Relaxed structures from a DFT study of Co on Ga's site in GaN (P63mc)

They can include metastable forms and reference structures, such as a clean host or a free molecule. Learned potentials proposed many of the starting structures, and made any amorphous part.

A periodic cell (CoGa35N36, atomic moments summing to 3.7 μB), relaxed in r2SCAN:
72
Lattice="9.5516 0 0 4.7758 8.2719 0 0 0 10.3689" pbc="T T T"
Ga 4.788 4.596 0.001
Ga 7.966 4.596 0.001
Ga 11.163 4.598 0.007
Ga 12.746 7.341 0.009
Ga 6.374 7.358 0
Ga 9.559 7.354 0.001
N 3.187 1.838 1.95
N 6.365 1.839 1.949
N 9.544 1.846 1.943
N 4.779 4.595 1.954
N 7.96 4.599 1.952
N 11.148 4.595 1.959
N 6.37 7.354 1.951
N 9.555 7.352 1.953
N 12.739 7.351 1.959
Ga 1.588 0.924 2.576
Ga 4.776 0.918 2.589
Ga 7.956 0.922 2.587
Ga 3.188 3.675 2.593
Ga 6.371 3.675 2.591
Ga 9.55 3.681 2.59
Ga 4.78 6.433 2.593
Ga 7.962 6.436 2.59
Ga 11.146 6.434 2.595
N 1.597 0.923 4.535
N 4.783 0.922 4.543
N 7.966 0.922 4.542
N 3.191 3.68 4.545
N 6.375 3.68 4.545
N 9.558 3.68 4.546
N 4.783 6.437 4.546
N 7.967 6.436 4.544
N 11.151 6.436 4.548
Ga 3.189 1.841 5.178
Ga 6.375 1.841 5.183
Ga 9.558 1.841 5.181
Ga 4.783 4.599 5.184
Ga 7.966 4.599 5.186
Ga 11.15 4.598 5.187
Ga 6.374 7.358 5.18
Ga 9.558 7.356 5.184
Ga 12.743 7.357 5.185
N 3.191 1.838 7.13
N 6.373 1.836 7.137
N 9.554 1.836 7.131
N 4.781 4.593 7.136
N 7.966 4.593 7.141
N 11.147 4.591 7.141
N 6.372 7.349 7.133
N 9.556 7.35 7.136
N 12.74 7.351 7.14
Ga 1.597 0.92 7.765
Ga 4.779 0.917 7.772
Ga 7.966 0.919 7.779
Ga 3.189 3.674 7.775
Ga 6.372 3.674 7.775
Ga 9.556 3.669 7.784
Ga 4.781 6.431 7.775
Ga 7.964 6.433 7.775
Ga 11.147 6.431 7.778
N 1.593 0.928 9.712
N 4.783 0.921 9.726
N 7.968 0.9 9.739
N 3.198 3.677 9.728
N 6.378 3.677 9.727
N 9.576 3.683 9.742
N 4.787 6.433 9.728
N 7.969 6.437 9.727
N 11.15 6.434 9.73
Ga 3.185 1.841 10.368
Ga 6.38 1.841 10.367
Co 9.551 1.841 10.362

A periodic cell (CoGa35N36, charge +2), relaxed in r2SCAN:
72
Lattice="9.5516 0 0 4.7758 8.2719 0 0 0 10.3689" pbc="T T T"
Ga 3.194 1.885 0.029
Ga 6.339 1.883 0.028
Ga 4.772 4.607 0.015
Ga 7.916 4.604 0.025
Ga 11.179 4.6 0.027
Ga 6.344 7.328 0.026
Ga 12.747 7.322 0.027
Ga 9.541 7.359 0.021
N 9.544 1.838 1.809
N 3.18 1.846 1.959
N 6.35 1.847 1.957
N 4.767 4.598 1.962
N 7.944 4.6 1.956
N 11.142 4.599 1.957
N 6.358 7.348 1.957
N 12.727 7.346 1.958
N 9.542 7.355 1.965
Ga 1.616 0.901 2.578
Ga 4.766 0.915 2.615
Ga 7.913 0.9 2.579
Ga 3.181 3.682 2.618
Ga 6.353 3.683 2.617
Ga 9.541 3.717 2.58
Ga 4.768 6.43 2.616
Ga 7.956 6.439 2.613
Ga 11.128 6.438 2.613
N 1.578 0.929 4.52
N 7.96 0.928 4.521
N 9.546 3.675 4.523
N 4.769 0.926 4.561
N 3.179 3.683 4.562
N 6.364 3.682 4.562
N 4.772 6.441 4.561
N 7.953 6.439 4.561
N 11.139 6.439 4.56
Ga 3.176 1.845 5.185
Ga 6.364 1.845 5.185
Ga 9.545 1.843 5.162
Ga 4.771 4.602 5.193
Ga 7.954 4.6 5.188
Ga 11.139 4.599 5.186
Ga 6.361 7.36 5.187
Ga 9.546 7.359 5.194
Ga 12.732 7.358 5.184
N 9.536 1.84 7.114
N 4.763 4.599 7.143
N 9.538 7.356 7.145
N 3.162 1.838 7.153
N 6.361 1.838 7.154
N 7.955 4.595 7.158
N 11.123 4.594 7.154
N 6.355 7.367 7.157
N 12.722 7.362 7.152
Ga 1.563 0.935 7.749
Ga 7.959 0.929 7.741
Ga 9.54 3.66 7.745
Ga 4.761 0.917 7.767
Ga 3.176 3.683 7.771
Ga 6.35 3.683 7.772
Ga 4.763 6.433 7.771
Ga 7.952 6.441 7.773
Ga 11.124 6.44 7.768
N 4.766 0.925 9.733
N 3.184 3.688 9.726
N 6.358 3.686 9.727
N 4.769 6.441 9.727
N 7.954 6.441 9.734
N 11.132 6.44 9.733
N 1.479 1 9.782
N 8.045 0.981 9.776
N 9.552 3.56 9.771
Co 9.531 1.843 10.364

A periodic cell (CoGa35N36, charge +2, atomic moments summing to 1.9 μB), relaxed in r2SCAN:
72
Lattice="9.5516 0 0 4.7758 8.2719 0 0 0 10.3689" pbc="T T T"
Ga 3.202 1.862 0.016
Ga 6.371 1.874 0.016
Ga 4.785 4.59 0.01
Ga 7.937 4.615 0.02
Ga 11.184 4.606 0.027
Ga 6.37 7.319 0.005
Ga 12.769 7.316 0.013
Ga 9.563 7.357 0.012
N 9.547 1.881 1.825
N 6.368 7.353 1.943
N 12.745 7.354 1.949
N 3.186 1.844 1.951
N 6.369 1.848 1.951
N 4.775 4.593 1.956
N 7.95 4.612 1.951
N 11.152 4.604 1.958
N 9.557 7.357 1.956
Ga 1.616 0.902 2.571
Ga 4.776 0.914 2.603
Ga 7.924 0.903 2.586
Ga 3.187 3.681 2.612
Ga 6.367 3.687 2.61
Ga 9.543 3.726 2.583
Ga 4.781 6.427 2.603
Ga 7.966 6.445 2.604
Ga 11.142 6.441 2.609
N 1.588 0.925 4.516
N 7.974 0.926 4.524
N 9.555 3.677 4.526
N 4.782 6.435 4.548
N 7.966 6.439 4.55
N 4.783 0.925 4.55
N 3.187 3.678 4.557
N 6.375 3.679 4.557
N 11.152 6.438 4.555
Ga 3.188 1.842 5.178
Ga 6.375 1.845 5.183
Ga 9.56 1.847 5.166
Ga 4.781 4.596 5.187
Ga 7.965 4.599 5.183
Ga 11.147 4.596 5.183
Ga 6.371 7.352 5.176
Ga 9.558 7.357 5.187
Ga 12.746 7.352 5.181
N 3.18 1.826 7.146
N 9.557 1.831 7.119
N 4.776 4.585 7.138
N 7.969 4.587 7.15
N 6.37 7.346 7.136
N 9.557 7.348 7.138
N 12.742 7.35 7.146
N 6.382 1.829 7.152
N 11.136 4.585 7.152
Ga 1.586 0.905 7.741
Ga 7.979 0.913 7.741
Ga 4.78 0.908 7.763
Ga 3.186 3.671 7.767
Ga 6.369 3.676 7.768
Ga 9.551 3.653 7.758
Ga 4.782 6.419 7.766
Ga 7.97 6.432 7.763
Ga 11.142 6.431 7.765
N 1.521 0.948 9.743
N 4.79 0.922 9.726
N 3.186 3.674 9.723
N 6.38 3.682 9.722
N 4.791 6.422 9.722
N 7.978 6.441 9.721
N 11.154 6.44 9.727
N 8.053 0.951 9.771
N 9.559 3.597 9.784
Co 9.562 1.841 10.36

A periodic cell (CoGa35N36, charge +2, atomic moments summing to 3.7 μB), relaxed in r2SCAN:
72
Lattice="9.5516 0 0 4.7758 8.2719 0 0 0 10.3689" pbc="T T T"
Ga 3.213 1.867 0.017
Ga 6.364 1.873 0.017
Ga 4.786 4.6 0.007
Ga 7.948 4.61 0.011
Ga 11.183 4.606 0.017
Ga 6.375 7.331 0.012
Ga 12.763 7.329 0.016
Ga 9.561 7.356 0.011
N 9.56 1.84 1.874
N 7.959 4.597 1.948
N 6.371 7.347 1.949
N 3.19 1.838 1.95
N 6.373 1.841 1.951
N 4.777 4.592 1.953
N 11.15 4.596 1.95
N 9.555 7.352 1.955
N 12.742 7.35 1.951
Ga 1.618 0.899 2.589
Ga 4.779 0.909 2.603
Ga 7.933 0.899 2.597
Ga 3.189 3.676 2.606
Ga 6.368 3.68 2.605
Ga 9.551 3.704 2.588
Ga 4.781 6.426 2.604
Ga 7.967 6.434 2.604
Ga 11.14 6.436 2.602
N 1.595 0.921 4.529
N 4.782 0.922 4.549
N 7.97 0.923 4.535
N 9.557 3.676 4.529
N 4.783 6.436 4.549
N 7.966 6.436 4.549
N 11.152 6.436 4.548
N 3.188 3.678 4.552
N 6.374 3.679 4.55
Ga 3.189 1.841 5.182
Ga 6.373 1.845 5.183
Ga 9.561 1.843 5.169
Ga 4.782 4.598 5.186
Ga 7.965 4.599 5.182
Ga 11.15 4.598 5.182
Ga 6.374 7.354 5.182
Ga 9.559 7.356 5.187
Ga 12.745 7.352 5.183
N 3.182 1.833 7.144
N 6.372 1.835 7.144
N 9.553 1.835 7.122
N 4.776 4.591 7.137
N 7.963 4.592 7.143
N 11.141 4.592 7.144
N 6.369 7.353 7.142
N 9.554 7.351 7.138
N 12.739 7.353 7.144
Ga 1.586 0.916 7.746
Ga 7.965 0.919 7.743
Ga 9.55 3.667 7.748
Ga 4.777 0.912 7.766
Ga 3.187 3.674 7.767
Ga 6.366 3.677 7.768
Ga 4.779 6.426 7.768
Ga 7.965 6.433 7.767
Ga 11.141 6.434 7.766
N 1.549 0.948 9.748
N 4.789 0.92 9.727
N 8.016 0.95 9.743
N 9.557 3.621 9.746
N 3.19 3.679 9.721
N 6.376 3.683 9.723
N 4.788 6.435 9.723
N 7.974 6.44 9.724
N 11.151 6.441 9.726
Co 9.558 1.838 10.363

A periodic cell (CoGa35N36, charge -2), relaxed in r2SCAN:
72
Lattice="9.5516 0 0 4.7758 8.2719 0 0 0 10.3689" pbc="T T T"
Co 9.652 1.806 0.19
N 3.181 1.831 1.943
N 6.361 1.83 1.949
N 4.783 4.591 1.945
N 7.966 4.591 1.939
N 11.145 4.589 1.946
N 6.374 7.348 1.942
N 9.557 7.347 1.94
N 12.732 7.34 1.953
N 9.514 1.815 2.14
Ga 1.574 0.918 2.578
Ga 4.772 0.916 2.573
Ga 7.944 0.903 2.611
Ga 3.184 3.67 2.57
Ga 6.38 3.666 2.573
Ga 9.55 3.656 2.584
Ga 4.779 6.435 2.572
Ga 7.962 6.426 2.566
Ga 11.147 6.421 2.575
N 1.618 0.911 4.548
N 4.788 0.915 4.531
N 3.197 3.68 4.527
N 6.38 3.674 4.532
N 4.785 6.432 4.529
N 7.973 6.432 4.524
N 11.153 6.433 4.533
N 7.944 0.902 4.571
N 9.563 3.694 4.551
Ga 3.201 1.84 5.172
Ga 6.374 1.836 5.195
Ga 9.555 1.836 5.152
Ga 4.791 4.596 5.177
Ga 7.971 4.597 5.186
Ga 11.155 4.598 5.182
Ga 6.382 7.348 5.174
Ga 12.743 7.348 5.194
Ga 9.563 7.35 5.179
N 3.212 1.843 7.11
N 6.381 1.835 7.138
N 9.566 1.833 7.092
N 4.794 4.593 7.128
N 7.968 4.593 7.125
N 11.17 4.595 7.12
N 6.381 7.339 7.112
N 9.566 7.348 7.13
N 12.75 7.347 7.137
Ga 1.601 0.923 7.764
Ga 4.79 0.918 7.785
Ga 7.999 0.928 7.817
Ga 3.2 3.673 7.771
Ga 6.387 3.67 7.778
Ga 9.571 3.657 7.785
Ga 4.791 6.434 7.774
Ga 7.969 6.427 7.785
Ga 11.162 6.427 7.789
N 1.648 0.912 9.65
N 4.793 0.925 9.735
N 8.006 0.931 9.737
N 3.214 3.684 9.72
N 6.387 3.673 9.727
N 9.583 3.663 9.682
N 4.79 6.433 9.722
N 7.967 6.428 9.729
N 11.165 6.426 9.736
Ga 3.163 1.833 10.341
Ga 8.022 4.558 10.338
Ga 11.13 4.559 10.344
Ga 9.565 7.348 10.347
Ga 6.371 7.402 10.338
Ga 6.429 1.823 10.357
Ga 4.801 4.6 10.357
Ga 12.764 7.397 10.359

A periodic cell (CoGa35N36, charge -2, atomic moments summing to 2.1 μB), relaxed in r2SCAN:
72
Lattice="9.5516 0 0 4.7758 8.2719 0 0 0 10.3689" pbc="T T T"
Co 9.578 1.832 0.011
N 9.555 7.353 1.95
N 3.187 1.837 1.953
N 6.37 1.838 1.953
N 9.554 1.836 2.012
N 4.779 4.595 1.952
N 7.963 4.597 1.953
N 11.147 4.597 1.953
N 6.371 7.353 1.953
N 12.738 7.352 1.952
Ga 1.582 0.926 2.589
Ga 4.779 0.92 2.583
Ga 7.974 0.926 2.587
Ga 3.183 3.675 2.584
Ga 6.374 3.674 2.585
Ga 9.555 3.661 2.587
Ga 4.778 6.436 2.584
Ga 7.961 6.432 2.583
Ga 11.148 6.432 2.583
N 4.78 0.92 4.539
N 3.189 3.678 4.54
N 6.372 3.678 4.541
N 4.78 6.435 4.54
N 7.965 6.435 4.539
N 11.148 6.435 4.54
N 1.601 0.918 4.553
N 7.96 0.918 4.552
N 9.556 3.683 4.552
Ga 3.189 1.839 5.184
Ga 6.373 1.839 5.185
Ga 9.557 1.841 5.185
Ga 4.781 4.597 5.182
Ga 7.966 4.597 5.186
Ga 11.147 4.597 5.185
Ga 6.374 7.354 5.184
Ga 9.557 7.354 5.182
Ga 12.739 7.355 5.185
N 3.191 1.841 7.13
N 6.368 1.841 7.132
N 9.555 1.838 7.133
N 4.779 4.595 7.134
N 7.96 4.596 7.133
N 11.151 4.596 7.133
N 6.37 7.348 7.131
N 12.74 7.349 7.133
N 9.556 7.353 7.135
Ga 1.595 0.918 7.792
Ga 4.779 0.921 7.782
Ga 7.964 0.92 7.797
Ga 3.186 3.675 7.778
Ga 6.372 3.675 7.779
Ga 9.555 3.673 7.798
Ga 4.779 6.434 7.778
Ga 7.961 6.432 7.783
Ga 11.149 6.432 7.782
N 1.644 0.896 9.712
N 4.786 0.924 9.729
N 7.935 0.903 9.719
N 3.194 3.68 9.728
N 6.372 3.681 9.729
N 9.561 3.718 9.718
N 4.783 6.433 9.728
N 7.969 6.435 9.728
N 11.152 6.436 9.729
Ga 3.182 1.834 10.362
Ga 6.391 1.835 10.363
Ga 4.783 4.598 10.366
Ga 7.982 4.589 10.362
Ga 11.138 4.591 10.362
Ga 6.378 7.367 10.361
Ga 9.559 7.355 10.361
Ga 12.745 7.371 10.362

A periodic cell (CoGa35N36, charge -1, atomic moments summing to 2.8 μB), relaxed in r2SCAN:
72
Lattice="9.5516 0 0 4.7758 8.2719 0 0 0 10.3689" pbc="T T T"
Co 9.558 1.839 0.001
N 9.555 7.351 1.95
N 3.189 1.836 1.954
N 6.37 1.836 1.954
N 9.554 1.836 2.009
N 4.78 4.594 1.953
N 7.963 4.596 1.954
N 11.147 4.596 1.954
N 6.373 7.35 1.954
N 12.738 7.35 1.954
Ga 1.581 0.926 2.585
Ga 4.779 0.919 2.583
Ga 7.976 0.925 2.587
Ga 3.184 3.673 2.584
Ga 6.375 3.673 2.584
Ga 9.555 3.659 2.586
Ga 4.78 6.437 2.584
Ga 7.962 6.432 2.583
Ga 11.148 6.431 2.583
N 4.782 0.92 4.54
N 3.192 3.679 4.541
N 6.373 3.679 4.541
N 4.782 6.435 4.541
N 7.967 6.436 4.541
N 11.149 6.436 4.541
N 1.603 0.918 4.551
N 7.961 0.919 4.553
N 9.558 3.685 4.552
Ga 3.19 1.84 5.184
Ga 6.374 1.84 5.184
Ga 9.558 1.841 5.183
Ga 4.782 4.598 5.184
Ga 7.967 4.598 5.184
Ga 11.149 4.598 5.184
Ga 6.375 7.356 5.184
Ga 9.558 7.355 5.183
Ga 12.741 7.356 5.184
N 3.19 1.839 7.131
N 6.367 1.839 7.131
N 9.554 1.836 7.132
N 4.779 4.594 7.136
N 7.959 4.596 7.132
N 11.151 4.595 7.131
N 6.37 7.347 7.131
N 12.739 7.347 7.131
N 9.555 7.351 7.135
Ga 1.594 0.919 7.795
Ga 4.779 0.92 7.782
Ga 7.963 0.918 7.793
Ga 3.186 3.674 7.779
Ga 6.373 3.674 7.78
Ga 9.555 3.674 7.795
Ga 4.779 6.434 7.78
Ga 7.961 6.432 7.783
Ga 11.149 6.431 7.783
N 1.64 0.901 9.715
N 4.785 0.924 9.73
N 7.929 0.899 9.714
N 3.196 3.681 9.73
N 6.374 3.681 9.73
N 9.561 3.724 9.715
N 4.785 6.434 9.73
N 7.968 6.436 9.729
N 11.153 6.436 9.73
Ga 3.18 1.834 10.363
Ga 6.389 1.835 10.363
Ga 4.784 4.598 10.367
Ga 7.981 4.592 10.362
Ga 11.14 4.591 10.363
Ga 6.377 7.371 10.362
Ga 9.559 7.356 10.36
Ga 12.744 7.37 10.363

A periodic cell (CoGa35N36, charge +1, atomic moments summing to 0.9 μB), relaxed in r2SCAN:
72
Lattice="9.5516 0 0 4.7758 8.2719 0 0 0 10.3689" pbc="T T T"
Ga 3.195 1.85 0.011
Ga 6.382 1.869 0.016
Ga 4.777 4.589 0.006
Ga 7.94 4.613 0.016
Ga 11.168 4.6 0.018
Ga 6.373 7.322 0.007
Ga 12.772 7.338 0.015
Ga 9.561 7.355 0.008
N 9.549 1.864 1.836
N 3.188 1.839 1.951
N 6.367 1.845 1.954
N 4.773 4.592 1.956
N 7.948 4.608 1.956
N 11.15 4.604 1.955
N 6.368 7.346 1.95
N 9.556 7.354 1.956
N 12.742 7.353 1.955
Ga 1.603 0.91 2.562
Ga 4.779 0.917 2.598
Ga 7.948 0.916 2.573
Ga 3.184 3.677 2.604
Ga 6.364 3.682 2.605
Ga 9.545 3.706 2.569
Ga 4.778 6.427 2.6
Ga 7.964 6.441 2.602
Ga 11.145 6.44 2.602
N 1.588 0.925 4.516
N 4.782 0.923 4.549
N 7.974 0.926 4.526
N 9.555 3.674 4.521
N 4.781 6.433 4.548
N 3.186 3.677 4.553
N 6.372 3.679 4.554
N 7.966 6.438 4.551
N 11.152 6.437 4.553
Ga 3.186 1.839 5.178
Ga 6.376 1.841 5.183
Ga 9.559 1.845 5.173
Ga 4.779 4.596 5.187
Ga 7.966 4.597 5.181
Ga 11.145 4.596 5.182
Ga 6.371 7.354 5.175
Ga 9.558 7.356 5.186
Ga 12.745 7.356 5.181
N 3.181 1.826 7.143
N 6.383 1.829 7.149
N 9.562 1.837 7.126
N 4.774 4.586 7.138
N 7.967 4.588 7.144
N 11.137 4.589 7.148
N 6.369 7.346 7.134
N 9.557 7.35 7.137
N 12.742 7.356 7.145
Ga 1.589 0.906 7.763
Ga 4.782 0.912 7.767
Ga 7.984 0.921 7.762
Ga 3.184 3.67 7.771
Ga 6.369 3.675 7.772
Ga 9.55 3.663 7.776
Ga 4.78 6.422 7.77
Ga 7.968 6.432 7.768
Ga 11.145 6.434 7.768
N 4.796 0.922 9.727
N 3.183 3.671 9.725
N 6.372 3.684 9.725
N 4.787 6.421 9.724
N 7.976 6.439 9.722
N 11.159 6.444 9.729
N 1.546 0.908 9.752
N 8.054 0.96 9.768
N 9.532 3.634 9.785
Co 9.586 1.853 10.339

A periodic cell (CoGa35N36, charge +1, atomic moments summing to 2.8 μB), relaxed in r2SCAN:
72
Lattice="9.5516 0 0 4.7758 8.2719 0 0 0 10.3689" pbc="T T T"
Ga 3.196 1.854 0.017
Ga 6.375 1.869 0.006
Ga 4.78 4.596 0.007
Ga 7.95 4.608 0.01
Ga 11.165 4.595 0.018
Ga 6.376 7.335 0.01
Ga 12.766 7.34 0.007
Ga 9.562 7.357 0.009
N 6.38 1.843 1.948
N 9.583 1.854 1.896
N 12.748 7.356 1.949
N 3.196 1.838 1.955
N 4.778 4.593 1.955
N 7.962 4.601 1.951
N 11.153 4.6 1.956
N 6.377 7.347 1.951
N 9.56 7.354 1.955
Ga 1.611 0.907 2.586
Ga 4.785 0.916 2.598
Ga 7.955 0.914 2.587
Ga 3.189 3.676 2.605
Ga 6.372 3.682 2.599
Ga 9.553 3.695 2.587
Ga 4.786 6.429 2.599
Ga 7.97 6.436 2.601
Ga 11.149 6.438 2.598
N 1.598 0.919 4.534
N 4.785 0.922 4.548
N 7.972 0.924 4.534
N 6.373 3.68 4.548
N 9.557 3.679 4.535
N 4.783 6.434 4.547
N 7.968 6.437 4.549
N 11.153 6.437 4.548
N 3.188 3.677 4.554
Ga 3.188 1.838 5.182
Ga 6.374 1.844 5.18
Ga 9.564 1.844 5.17
Ga 4.779 4.596 5.186
Ga 7.965 4.598 5.182
Ga 11.147 4.597 5.183
Ga 6.374 7.354 5.181
Ga 9.559 7.356 5.185
Ga 12.745 7.353 5.181
N 3.176 1.829 7.145
N 6.368 1.836 7.141
N 9.549 1.833 7.122
N 4.769 4.588 7.138
N 7.957 4.593 7.139
N 11.135 4.589 7.147
N 6.366 7.347 7.138
N 9.553 7.35 7.138
N 12.736 7.351 7.141
Ga 7.963 0.919 7.747
Ga 1.578 0.91 7.761
Ga 4.774 0.913 7.766
Ga 3.18 3.671 7.772
Ga 6.363 3.678 7.769
Ga 9.539 3.663 7.762
Ga 4.777 6.424 7.769
Ga 7.963 6.433 7.768
Ga 11.14 6.431 7.768
N 1.554 0.934 9.745
N 4.789 0.922 9.727
N 8.012 0.947 9.731
N 9.548 3.633 9.744
N 3.186 3.675 9.726
N 6.373 3.688 9.724
N 4.79 6.431 9.724
N 7.975 6.44 9.725
N 11.154 6.439 9.728
Co 9.559 1.84 10.366

A periodic cell (CoGa35N36, charge +1, atomic moments summing to 4.5 μB), relaxed in r2SCAN:
72
Lattice="9.5516 0 0 4.7758 8.2719 0 0 0 10.3689" pbc="T T T"
Co 9.558 1.84 0.001
Ga 3.206 1.859 0.01
Ga 6.362 1.856 0.009
Ga 4.785 4.6 0.004
Ga 7.949 4.604 0.008
Ga 11.173 4.602 0.01
Ga 6.371 7.337 0.008
Ga 12.749 7.337 0.009
Ga 9.558 7.355 0.006
N 9.555 1.836 1.899
N 3.19 1.839 1.952
N 6.37 1.839 1.952
N 4.779 4.594 1.954
N 7.961 4.595 1.951
N 11.15 4.594 1.952
N 6.371 7.349 1.95
N 12.74 7.348 1.951
N 9.556 7.352 1.954
Ga 1.617 0.905 2.589
Ga 4.78 0.913 2.599
Ga 7.941 0.904 2.591
Ga 3.191 3.677 2.601
Ga 6.369 3.678 2.6
Ga 9.554 3.699 2.589
Ga 4.78 6.429 2.599
Ga 7.967 6.434 2.598
Ga 11.143 6.434 2.599
N 1.595 0.923 4.535
N 4.782 0.922 4.548
N 7.969 0.923 4.535
N 3.19 3.679 4.55
N 6.375 3.679 4.549
N 9.558 3.675 4.535
N 4.783 6.437 4.548
N 7.966 6.436 4.547
N 11.151 6.436 4.548
Ga 3.19 1.842 5.182
Ga 6.374 1.842 5.182
Ga 9.558 1.841 5.176
Ga 4.783 4.598 5.185
Ga 7.965 4.598 5.183
Ga 11.151 4.598 5.182
Ga 6.374 7.354 5.183
Ga 9.558 7.355 5.185
Ga 12.743 7.354 5.182
N 3.185 1.836 7.141
N 6.372 1.836 7.141
N 9.554 1.835 7.129
N 4.779 4.594 7.136
N 7.966 4.592 7.143
N 11.145 4.592 7.141
N 6.371 7.354 7.142
N 9.555 7.351 7.137
N 12.739 7.353 7.141
Ga 1.591 0.921 7.755
Ga 4.779 0.915 7.768
Ga 7.965 0.919 7.756
Ga 3.19 3.677 7.769
Ga 6.369 3.677 7.769
Ga 9.556 3.669 7.755
Ga 4.779 6.429 7.769
Ga 7.966 6.434 7.769
Ga 11.144 6.434 7.768
N 1.573 0.946 9.743
N 4.782 0.919 9.726
N 7.987 0.935 9.743
N 9.566 3.642 9.742
N 3.193 3.68 9.724
N 6.375 3.679 9.724
N 4.784 6.437 9.725
N 7.97 6.438 9.725
N 11.148 6.436 9.726

A periodic cell (CoGa69N70, atomic moments summing to 3.7 μB), relaxed in r2SCAN:
140
Lattice="9.5516 5.5146 -5.1844 3.1839 11.0292 5.1844 11.1435 -2.7573 5.1844" pbc="T T T"
N 7.958 4.593 -3.229
N 11.143 4.597 -3.234
N 9.543 7.357 -3.239
Ga 6.366 3.675 -2.588
Ga 9.552 3.678 -2.591
Ga 7.956 6.435 -2.595
Ga 11.137 6.438 -2.603
N 1.59 0.928 -0.653
N 6.366 3.674 -0.636
N 9.553 3.673 -0.638
N 12.738 3.674 -0.641
N 15.923 3.676 -0.634
N 7.958 6.432 -0.64
N 11.144 6.433 -0.644
N 14.33 6.432 -0.635
N 9.552 9.191 -0.644
N 12.738 9.19 -0.634
N 11.145 11.948 -0.633
Ga 3.179 1.844 0.003
Ga 6.365 1.837 0.003
Ga 9.551 1.835 -0.002
Ga 12.735 1.836 -0.005
Ga 4.777 4.594 0.004
Ga 7.959 4.593 -0.004
Ga 11.145 4.595 -0.006
Ga 14.327 4.594 0.001
Ga 17.517 4.598 0.004
Ga 6.366 7.352 -0.002
Ga 9.552 7.353 -0.009
Ga 12.735 7.351 -0.001
Ga 15.922 7.352 0.001
Ga 7.96 10.109 -0.005
Ga 11.143 10.108 -0.001
Ga 14.331 10.109 0.002
Ga 12.739 12.866 0.001
N 12.736 1.839 1.95
N 7.961 4.595 1.95
N 11.145 4.597 1.949
N 9.553 7.354 1.947
N 19.101 7.357 1.95
N 7.96 10.111 1.949
N 4.779 -0.918 1.954
N 3.183 1.839 1.955
N 6.367 1.838 1.956
N 9.552 1.837 1.952
N 15.919 1.838 1.955
N 1.595 4.599 1.958
N 4.775 4.595 1.957
N 14.327 4.595 1.954
N 17.508 4.596 1.955
N 6.368 7.353 1.952
N 12.735 7.352 1.953
N 15.919 7.353 1.954
N 11.143 10.111 1.953
N 14.328 10.11 1.954
N 17.512 10.113 1.951
N 9.55 12.866 1.956
N 12.735 12.869 1.954
N 15.92 12.87 1.951
Ga 4.774 0.919 2.596
Ga 7.96 0.92 2.594
Ga 11.145 0.915 2.591
Ga 14.326 0.919 2.592
Ga 3.183 3.677 2.598
Ga 6.369 3.677 2.593
Ga 9.554 3.676 2.588
Ga 12.734 3.676 2.593
Ga 15.917 3.676 2.595
Ga 4.777 6.434 2.594
Ga 7.962 6.434 2.588
Ga 11.143 6.434 2.592
Ga 14.327 6.434 2.593
Ga 17.511 6.435 2.592
Ga 20.692 6.437 2.585
Ga 6.367 9.193 2.588
Ga 9.551 9.191 2.591
Ga 12.735 9.191 2.592
Ga 15.92 9.192 2.592
Ga 19.105 9.194 2.589
Ga 7.955 11.949 2.592
Ga 11.144 11.948 2.595
Ga 14.328 11.95 2.59
Ga 17.513 11.952 2.59
Ga 15.921 14.709 2.59
N 7.965 0.919 4.547
N 11.163 0.924 4.547
N 14.33 0.921 4.545
N 6.372 3.675 4.546
N 9.556 3.674 4.542
N 12.741 3.681 4.546
N 15.918 3.674 4.548
N 4.779 6.432 4.547
N 7.963 6.435 4.542
N 11.145 6.433 4.546
N 14.326 6.434 4.545
N 17.511 6.432 4.544
N 3.186 9.189 4.548
N 6.366 9.194 4.543
N 9.551 9.191 4.546
N 12.733 9.188 4.544
N 15.919 9.191 4.544
N 19.103 9.189 4.542
N 7.956 11.949 4.546
N 11.141 11.946 4.549
N 14.327 11.946 4.542
N 17.513 11.949 4.543
N 9.555 -1.849 4.556
N 20.696 11.942 4.552
Co 11.139 -0.913 5.177
Ga 9.559 1.834 5.183
Ga 12.743 1.842 5.19
Ga 7.964 4.597 5.182
Ga 11.147 4.595 5.186
Ga 14.33 4.598 5.188
Ga 6.37 7.355 5.182
Ga 9.554 7.354 5.187
Ga 12.735 7.353 5.187
Ga 15.918 7.351 5.179
Ga 4.772 10.118 5.183
Ga 7.959 10.112 5.185
Ga 11.144 10.108 5.188
Ga 14.324 10.109 5.179
Ga 17.512 10.111 5.178
Ga 20.692 10.105 5.187
Ga 19.104 12.865 5.186
Ga 22.289 12.864 5.189
N 11.147 4.598 7.139
N 14.329 4.597 7.141
N 9.555 7.354 7.14
N 12.737 7.354 7.141
N 15.919 7.352 7.131
N 11.146 10.11 7.143
N 14.327 10.11 7.131
N 17.511 10.112 7.131
Ga 12.737 3.678 7.783
Ga 11.146 6.435 7.784
Ga 14.329 6.435 7.779
Ga 9.553 9.191 7.782
Ga 12.741 9.193 7.783
Ga 15.919 9.192 7.771
